Relaxed structures: Cs5CuO2Te

In Cs5CuO2Te, every Cs atom was replaced by K, Rb or Tl. Each began in the structure of Cs5CuO2Te, and the atoms and the lattice relaxed within its symmetry.

Cs5CuO2Te (P4/mmm), relaxed in r2SCAN (VASP):
{"group": "P4/mmm", "cell": {"a": 5.983, "c": 9.571}, "sites": [["Cs", "1a", 0, 0, 0], ["Cs", "4i", 0, 0.5, 0.2736], ["Cu", "1b", 0, 0, 0.5], ["O", "2g", 0, 0, 0.3124], ["Te", "1c", 0.5, 0.5, 0]]}

Cs5CuO2Te (P4/mmm), relaxed in PBEsol (VASP):
{"group": "P4/mmm", "cell": {"a": 5.9, "c": 9.426}, "sites": [["Cs", "1a", 0, 0, 0], ["Cs", "4i", 0, 0.5, 0.2718], ["Cu", "1b", 0, 0, 0.5], ["O", "2g", 0, 0, 0.3101], ["Te", "1c", 0.5, 0.5, 0]]}

Cs5CuO2Te (P4/mmm), relaxed in OFR2 (VASP):
{"group": "P4/mmm", "cell": {"a": 5.897, "c": 9.427}, "sites": [["Cs", "1a", 0, 0, 0], ["Cs", "4i", 0, 0.5, 0.2721], ["Cu", "1b", 0, 0, 0.5], ["O", "2g", 0, 0, 0.3101], ["Te", "1c", 0.5, 0.5, 0]]}

K5CuO2Te (P4/mmm), relaxed in r2SCAN (VASP):
{"group": "P4/mmm", "cell": {"a": 5.379, "c": 8.949}, "sites": [["Cu", "1b", 0, 0, 0.5], ["K", "1a", 0, 0, 0], ["K", "4i", 0, 0.5, 0.2668], ["O", "2g", 0, 0, 0.2996], ["Te", "1c", 0.5, 0.5, 0]]}

K5CuO2Te (P4/mmm), relaxed in OFR2 (VASP):
{"group": "P4/mmm", "cell": {"a": 5.32, "c": 8.859}, "sites": [["Cu", "1b", 0, 0, 0.5], ["K", "1a", 0, 0, 0], ["K", "4i", 0, 0.5, 0.2662], ["O", "2g", 0, 0, 0.2982], ["Te", "1c", 0.5, 0.5, 0]]}

Rb5CuO2Te (P4/mmm), relaxed in r2SCAN (VASP):
{"group": "P4/mmm", "cell": {"a": 5.666, "c": 9.236}, "sites": [["Cu", "1b", 0, 0, 0.5], ["O", "2g", 0, 0, 0.3057], ["Rb", "1a", 0, 0, 0], ["Rb", "4i", 0, 0.5, 0.2699], ["Te", "1c", 0.5, 0.5, 0]]}

Rb5CuO2Te (P4/mmm), relaxed in PBEsol (VASP):
{"group": "P4/mmm", "cell": {"a": 5.615, "c": 9.142}, "sites": [["Cu", "1b", 0, 0, 0.5], ["O", "2g", 0, 0, 0.3041], ["Rb", "1a", 0, 0, 0], ["Rb", "4i", 0, 0.5, 0.2691], ["Te", "1c", 0.5, 0.5, 0]]}

Rb5CuO2Te (P4/mmm), relaxed in OFR2 (VASP):
{"group": "P4/mmm", "cell": {"a": 5.6, "c": 9.14}, "sites": [["Cu", "1b", 0, 0, 0.5], ["O", "2g", 0, 0, 0.3042], ["Rb", "1a", 0, 0, 0], ["Rb", "4i", 0, 0.5, 0.2689], ["Te", "1c", 0.5, 0.5, 0]]}

Tl5CuO2Te (P4/mmm), unstable to distortion according to a learned potential, relaxed in PBEsol (VASP):
{"group": "P4/mmm", "cell": {"a": 5.228, "c": 8.966}, "sites": [["Cu", "1b", 0, 0, 0.5], ["O", "2g", 0, 0, 0.3018], ["Te", "1c", 0.5, 0.5, 0], ["Tl", "1a", 0, 0, 0], ["Tl", "4i", 0, 0.5, 0.2587]]}

Tl5CuO2Te (P4/mmm), unstable to distortion according to a learned potential, relaxed in OFR2 (VASP):
{"group": "P4/mmm", "cell": {"a": 5.272, "c": 8.89}, "sites": [["Cu", "1b", 0, 0, 0.5], ["O", "2g", 0, 0, 0.2999], ["Te", "1c", 0.5, 0.5, 0], ["Tl", "1a", 0, 0, 0], ["Tl", "4i", 0, 0.5, 0.2633]]}

Rb5CuO2Te (P4/mmm), held on the lattice of Cs5CuO2Te, relaxed in r2SCAN (VASP):
{"group": "P4/mmm", "cell": {"a": 5.982, "c": 9.572}, "sites": [["Cu", "1b", 0, 0, 0.5], ["O", "2g", 0, 0, 0.3104], ["Rb", "1a", 0, 0, 0], ["Rb", "4i", 0, 0.5, 0.2699], ["Te", "1c", 0.5, 0.5, 0]]}

Rb5CuO2Te (P4/mmm), held on the lattice of Cs5CuO2Te, relaxed in PBEsol (VASP):
{"group": "P4/mmm", "cell": {"a": 5.9, "c": 9.426}, "sites": [["Cu", "1b", 0, 0, 0.5], ["O", "2g", 0, 0, 0.3082], ["Rb", "1a", 0, 0, 0], ["Rb", "4i", 0, 0.5, 0.269], ["Te", "1c", 0.5, 0.5, 0]]}
